Relaxed structures: GaAl3N4

Biaxial strain was applied to GaAl3N4 in the (100) plane. Positive strain is tensile. The atoms and the rest of the lattice relaxed, so that the only stress is the imposed one.

GaAl3N4 (I-42m), relaxed in PBE (VASP):
{"group": "I-42m", "cell": {"a": 4.438, "c": 8.873}, "sites": [["Al", "2a", 0, 0, 0], ["Al", "4d", 0, 0.5, 0.25], ["Ga", "2b", 0, 0, 0.5], ["N", "8i", 0.2429, 0.2429, 0.8719]]}

GaAl3N4 (I-42m), -1.5% biaxial strain in the (100) plane, relaxed in PBEsol (Quantum ESPRESSO):
{"group": "I222", "cell": {"a": 4.341, "b": 4.477, "c": 8.679}, "sites": [["Al", "2a", 0, 0, 0], ["Al", "4j", 0, 0.5, 0.2499], ["Ga", "2c", 0, 0, 0.5], ["N", "8k", 0.2437, 0.2441, 0.1277]]}

GaAl3N4 (I-42m), -1.5% biaxial strain in the (100) plane, relaxed in PBE (VASP):
{"group": "I222", "cell": {"a": 4.371, "b": 4.505, "c": 8.74}, "sites": [["Al", "2a", 0, 0, 0], ["Al", "4j", 0, 0.5, 0.2499], ["Ga", "2c", 0, 0, 0.5], ["N", "8k", 0.2428, 0.2432, 0.1281]]}

GaAl3N4 (I-42m), -3% biaxial strain in the (100) plane, relaxed in PBEsol (Quantum ESPRESSO):
{"group": "I222", "cell": {"a": 4.275, "b": 4.543, "c": 8.546}, "sites": [["Al", "2a", 0, 0, 0], ["Al", "4j", 0, 0.5, 0.2498], ["Ga", "2c", 0, 0, 0.5], ["N", "8k", 0.2436, 0.2442, 0.1278]]}

GaAl3N4 (I-42m), -3% biaxial strain in the (100) plane, relaxed in PBE (VASP):
{"group": "I222", "cell": {"a": 4.305, "b": 4.569, "c": 8.606}, "sites": [["Al", "2a", 0, 0, 0], ["Al", "4j", 0, 0.5, 0.2498], ["Ga", "2c", 0, 0, 0.5], ["N", "8k", 0.2427, 0.2434, 0.1282]]}

GaAl3N4 (I-42m), -4.5% biaxial strain in the (100) plane, relaxed in PBEsol (Quantum ESPRESSO):
{"group": "I222", "cell": {"a": 4.209, "b": 4.605, "c": 8.414}, "sites": [["Al", "2a", 0, 0, 0], ["Al", "4j", 0, 0.5, 0.2497], ["Ga", "2c", 0, 0, 0.5], ["N", "8k", 0.2435, 0.2444, 0.1279]]}

GaAl3N4 (I-42m), -4.5% biaxial strain in the (100) plane, relaxed in PBE (VASP):
{"group": "I222", "cell": {"a": 4.238, "b": 4.629, "c": 8.473}, "sites": [["Al", "2a", 0, 0, 0], ["Al", "4j", 0, 0.5, 0.2497], ["Ga", "2c", 0, 0, 0.5], ["N", "8k", 0.2426, 0.2435, 0.1282]]}

GaAl3N4 (I-42m), -4.5% biaxial strain in the (100) plane, other dimensions held, relaxed in PBEsol (Quantum ESPRESSO):
{"group": "I222", "cell": {"a": 4.209, "b": 4.407, "c": 8.414}, "sites": [["Al", "2a", 0, 0, 0], ["Al", "4j", 0, 0.5, 0.2499], ["Ga", "2c", 0, 0, 0.5], ["N", "8k", 0.2435, 0.2441, 0.1278]]}

GaAl3N4 (I-42m), -4.5% biaxial strain in the (100) plane, other dimensions held, relaxed in PBE (VASP):
{"group": "I222", "cell": {"a": 4.238, "b": 4.438, "c": 8.473}, "sites": [["Al", "2a", 0, 0, 0], ["Al", "4j", 0, 0.5, 0.2499], ["Ga", "2c", 0, 0, 0.5], ["N", "8k", 0.2428, 0.2433, 0.1281]]}
